Relaxed structures: PdCoOTe

In PdCoOTe, every Te atom was replaced by S or Se. Each began in the structure of PdCoOTe, and the atoms and the lattice relaxed within its symmetry.

PdCoOTe (R3m), spin-polarized, unstable to distortion according to a learned potential, relaxed in PBEsol (VASP):
{"group": "R3m", "cell": {"a": 3.17, "c": 21.544}, "sites": [["Co", "3a", 0, 0, 0.528], ["O", "3a", 0, 0, 0.8887], ["Pd", "3a", 0, 0, 0.9838], ["Te", "3a", 0, 0, 0.0995]]}

PdCoOS (R3m), relaxed in PBEsol (VASP):
{"group": "R3m", "cell": {"a": 3.019, "c": 19.064}, "sites": [["Co", "3a", 0, 0, 0.5053], ["O", "3a", 0, 0, 0.8903], ["Pd", "3a", 0, 0, 0.9942], ["S", "3a", 0, 0, 0.1103]]}

PdCoOSe (R3m), relaxed in PBEsol (VASP):
{"group": "R3m", "cell": {"a": 3.102, "c": 19.767}, "sites": [["Co", "3a", 0, 0, 0.4896], ["O", "3a", 0, 0, 0.1097], ["Pd", "3a", 0, 0, 0.0097], ["Se", "3a", 0, 0, 0.8909]]}

PdCoOSe (R3m), held on the lattice of PdCoOTe, spin-polarized, relaxed in PBEsol (VASP):
{"group": "R3m", "cell": {"a": 3.17, "c": 21.548}, "sites": [["Co", "3a", 0, 0, 0.5206], ["O", "3a", 0, 0, 0.889], ["Pd", "3a", 0, 0, 0.9887], ["Se", "3a", 0, 0, 0.1017]]}
